Crystal record: AlIn2Ga9N12 (Cm)

AlIn2Ga9N12 was built from InGa3N4 (Cm; itself made from GaN by substitution) by replacing 33.3% of the In by Al in an ordered pattern.

We optimised the atoms and lattice with plane-wave PBEsol in VASP, keeping the symmetry. We then ran the hybrid HSE06@PBE (GPAW) on the result. For comparison we relaxed it with the machine-learned potential SevenNet-0.

Computing times, on virtual CPUs of a shared server
Method | k-points | One run
PBEsol (VASP) | 5×3×3 | not given
r2SCAN (GPAW) | 5×3×3 | 12 min on 8 CPUs
HSE06@PBE (GPAW) | 3×2×2 | 3.3 min on 6 CPUs
SevenNet-0 | n/a | under 1 s on 1 CPU
One run is the wall time to compute the 24-atom cell from scratch, at fixed geometry with those k-points, plus any analysis of its bands, orbitals and charges, which differs between methods.

Monoclinic, Cm (No. 8), with a = 11.919 Å, b = 9.703 Å, c = 5.599 Å, β = 118.0°
N 4b (0.0647, 0.350, 0.406), 2a (0.0753, 0, 0.426), 4b (0.2984, 0.335, 0.966), 2a (0.3193, 0, 0.990), 2a (0.5557, 0, 0.904), 4b (0.0653, 0.167, 0.875), 2a (0.8142, 0, 0.478), 4b (0.3120, 0.168, 0.478)
Ga 4b (0.2495, 0.336, 0.582), 2a (0.2581, 0, 0.596), 4b (0.0011, 0.337, 0.667), 2a (0.0014, 0, 0.664), 2a (0.7425, 0, 0.080), 4b (0.2502, 0.165, 0.081)
Al 2a (0.5005, 0, 0.172)
In 4b (0.0004, 0.170, 0.168)

Method | Band gap (eV) | Formation energy (eV/atom) | Volume per atom (Å³) | Bulk modulus (GPa)
PBEsol | 1.51 | −0.573 | 11.92 | n/a
HSE06@PBE | 2.75 | n/a | n/a | n/a
SevenNet-0 | n/a | −0.468 | 12.29 | 171

In PBEsol the gap is direct in this ordered cell; the valence edge is mainly N p; the conduction edge is mainly N s and Ga s. The tight-binding model GFN1-xTB disagrees on the bulk modulus, giving 94 GPa.

At 0 K, SevenNet-0 finds no imaginary vibration in a supercell of 48 atoms. Its PBEsol energy of mixing from InGa3N4 and AlGa3N4 in the Cm structure is −6 meV/atom.